Relaxed structures: W2GeSi3

One point defect at a time was put into W2GeSi3: Si vacancy (next to 3 Ge, 2 Si and 5 W); Ge vacancy; W vacancy (next to 2 Ge and 8 Si). The perfect cell has 36 atoms. Its lattice was held, and the atoms relaxed.

A neutral Si vacancy (next to 3 Ge, 2 Si and 5 W) in W2GeSi3 (Amm2), 36-atom cell, relaxed in PBE:
{"group": "Imm2", "cell": {"a": 9.215, "b": 13.827, "c": 7.969}, "sites": [["Ge", "2a", 0, 0, 0.3566], ["Ge", "2b", 0, 0.5, 0.8326], ["Ge", "4d", 0, 0.1532, 0.8251], ["Ge", "4d", 0, 0.3335, 0.3316], ["Si", "2b", 0, 0.5, 0.167], ["Si", "4c", 0.239, 0, 0.8328], ["Si", "4c", 0.249, 0, 0.1651], ["Si", "4d", 0, 0.166, 0.1659], ["Si", "4d", 0, 0.3325, 0.6671], ["Si", "8e", 0.2464, 0.1638, 0.6617], ["Si", "8e", 0.2495, 0.3324, 0.8348], ["W", "2a", 0, 0, 0.0147], ["W", "2b", 0, 0.5, 0.4991], ["W", "4c", 0.2423, 0.5, 0.0004], ["W", "4d", 0, 0.1717, 0.4955], ["W", "4d", 0, 0.3319, 0.9983], ["W", "8e", 0.2496, 0.3327, 0.5039]]}

A neutral Ge vacancy in W2GeSi3 (Amm2), 36-atom cell, relaxed in PBE:
{"group": "Imm2", "cell": {"a": 9.215, "b": 13.827, "c": 7.969}, "sites": [["Ge", "2b", 0, 0.5, 0.8294], ["Ge", "4d", 0, 0.1662, 0.833], ["Ge", "4d", 0, 0.3324, 0.3307], ["Si", "2a", 0, 0, 0.6443], ["Si", "2b", 0, 0.5, 0.1644], ["Si", "4c", 0.2312, 0, 0.1706], ["Si", "4c", 0.2494, 0.5, 0.3357], ["Si", "4d", 0, 0.1527, 0.1739], ["Si", "4d", 0, 0.3327, 0.6649], ["Si", "8e", 0.2462, 0.1636, 0.3359], ["Si", "8e", 0.2499, 0.333, 0.1631], ["W", "2a", 0, 0, 0.9893], ["W", "2b", 0, 0.5, 0.4994], ["W", "4c", 0.2451, 0.5, 0.0052], ["W", "4d", 0, 0.1695, 0.5019], ["W", "4d", 0, 0.3325, 0.9992], ["W", "8e", 0.2494, 0.3327, 0.5035]]}

A neutral W vacancy (next to 2 Ge and 8 Si) in W2GeSi3 (Amm2), 36-atom cell, relaxed in PBE:
{"group": "Imm2", "cell": {"a": 9.215, "b": 13.827, "c": 7.969}, "sites": [["Ge", "4c", 0.2328, 0.5, 0.5908], ["Ge", "8e", 0.2494, 0.1671, 0.5829], ["Si", "2a", 0, 0, 0.5858], ["Si", "2a", 0, 0, 0.9171], ["Si", "2b", 0, 0.5, 0.0857], ["Si", "2b", 0, 0.5, 0.4049], ["Si", "4c", 0.2498, 0.5, 0.9114], ["Si", "4d", 0, 0.1661, 0.0843], ["Si", "4d", 0, 0.1661, 0.4141], ["Si", "4d", 0, 0.3341, 0.5881], ["Si", "4d", 0, 0.3396, 0.9049], ["Si", "8e", 0.247, 0.1662, 0.9161], ["W", "2a", 0, 0, 0.2548], ["W", "4c", 0.2488, 0.5, 0.2499], ["W", "4d", 0, 0.1654, 0.7541], ["W", "4d", 0, 0.3314, 0.254], ["W", "8e", 0.2483, 0.3338, 0.7496]]}
